Crystal record: ZrTiSb2 (R-3m)

ZrTiSb2 was modelled from ZrTiAs2 (R-3m) by replacing As by Sb.

We optimised the atoms and lattice with plane-wave r2SCAN in our DFT code, keeping the symmetry. For comparison we relaxed it with PBEsol (our DFT code).

Computing times, on virtual CPUs of a shared AMD EPYC server
Method | k-points | One run
r2SCAN (our DFT code) | 11×11×11 | 47 s on 1 CPU
r2SCAN (VASP) | 11×11×11 | not given
PBEsol (our DFT code) | 11×11×11 | 22 s on 1 CPU
r2SCAN+SOC (our DFT code) | 11×11×11 | 85 s on 4 CPUs
OFR2 (VASP) | 11×11×11 | not given
HSE06 (our DFT code) | 9×9×9 | 30 s on 8 CPUs
PBEsol+DMFT (w2dynamics) | 10×10×10 | not given
One run is the wall time to compute the 4-atom cell from scratch, at fixed geometry with those k-points, plus any analysis of its bands, orbitals and charges, which differs between methods. DMFT's k-points and times are for primitive cells, which can have fewer atoms, and one run covers its bands and all the iterations of its loop.

The plasma energy is the unscreened one, from the bands' slopes on the Fermi surface, which was sampled on a fine grid of its own, and not on the k-mesh. It is not the plasmon's energy, which is shifted by transitions between bands. Among metals that have been measured, Drude fits to optical data mostly come within 10% of such values for simple and noble metals. They are up to about 40% lower for transition metals and their compounds, and lower still for strongly correlated ones. The mean over directions is a root mean square. The product ρλ of resistivity and mean free path follows from the Fermi surface alone, which was sampled on a fine grid of its own, and not on the k-mesh. It assumes one mean free path λ for all electrons, and gives neither ρ nor λ by itself. The smaller it is, the less resistivity a thin film's or wire's surfaces add. As a guide to real films it is rough: among metals that have been measured, fits to resistivity against thickness match it for some, and are larger for most, at times tenfold. The mean over directions is a harmonic one.

Formation energy (eV/atom): r2SCAN gives −0.538, PBEsol gives −0.478
Volume per atom (Å³): r2SCAN gives 23.36, PBEsol gives 22.54
Drude plasma energy (mean over directions), in eV: r2SCAN gives 3.91, PBEsol gives 3.95
Resistivity times mean free path, ρλ (mean over directions), in 10⁻¹⁶ Ω m²: r2SCAN gives 14.0, PBEsol gives 13.2

It has no band gap in r2SCAN, and the states at the Fermi level are mainly Ti d and Zr d. It has none in HSE06 either. Dynamical mean-field theory (PBEsol+DMFT in w2dynamics; U = 4.6 eV and J = 0.57 eV on Ti d; a static U of 2 eV on Sb p) describes the paramagnet at 600 K. Such results depend on U and J, and some true Mott insulators stay metals. The paramagnet is a Fermi liquid. It has a mass enhancement of 1.3 and no large unscreened d moment.

At 0 K, PBEsol finds an imaginary vibration in a supercell of 256 atoms, which may only come from too few k-points, though local-orbital PBEsol in the program SIESTA finds no imaginary vibration at the zone centre.

The crystal is trigonal (R-3m). Its primitive cell in POSCAR format:
ZrTiSb2
1.0
-4.0431 0 0
2.0215 -3.5014 0
2.0215 1.1671 6.5995
Ti Sb Zr
1 2 1
Direct
0 0.5 0.5
0.4897 0.2449 0.7346
0.5103 0.7551 0.2654
0 0 0